Tetragonal Lu2Si3N4O3 from first principles

This crystal was derived from La2Si3N4O3 (P-421m; itself made from Y2Si3N4O3 by substitution) by replacing La by Lu.

How was it computed?
The DFT code relaxed the cell in PBE, with the DFT code's soft PAW datasets, plane waves to 420 eV, Gaussian smearing of 0.02 eV. That geometry also served for the hybrid PBE0. A copy was also relaxed with the machine-learned potential MACE-MPA-0 and r2SCAN.

Computing times, on virtual CPUs of a shared Intel Xeon (Granite Rapids) server
Method | k-points | One run
PBE | 3×3×4 | 1.9 min on 1 CPU
r2SCAN | 3×3×4 | 72 s on 1 CPU
PBE0 | 2×2×2 | 1.9 min on 4 CPUs
MACE-MPA-0 | n/a | under 1 s on 1 CPU
One run is the wall time to compute the 24-atom cell from scratch, at fixed geometry with those k-points, plus any analysis of its bands, orbitals and charges, which differs between methods.

Where are the atoms?
{"space_group": "P-421m (No. 113)", "abc_angstrom": [7.586, 7.586, 4.889], "angles": [90, 90, 90], "sites": [["N", "8f", 0.1661, 0.0784, 0.2127], ["O", "4e", 0.1318, 0.6318, 0.2803], ["O", "2c", 0.5, 0, 0.1907], ["Si", "4e", 0.3544, 0.1456, 0.0566], ["Si", "2a", 0, 0, 0], ["Lu", "4e", 0.1716, 0.3284, 0.4951]]}

What does the calculation predict?
Property | PBE | PBE0 | MACE-MPA-0 | r2SCAN
Band gap (eV) | 2.61 | 4.60 | n/a | 3.11
Formation energy (eV/atom) | −2.002 | n/a | −2.190 | −2.286
Volume per atom (Å³) | 11.72 | n/a | 11.59 | 11.42
Bulk modulus (GPa) | 157 | n/a | 154 | 174
Harmonic-mean electron mass (m_e) | 0.472 | n/a | n/a | 0.504
Harmonic-mean hole mass (m_e) | 1.57 | n/a | n/a | 1.53
Shear modulus (GPa) | 90 | n/a | 85 | 102
Debye temperature from elasticity (K) | 548 | n/a | 532 | 581

In PBE the gap is indirect; the valence edge is mainly N p; the conduction edge is mainly Lu s and Lu d.

What is known of its stability?
At 0 K, PBE finds no imaginary vibration at the zone centre.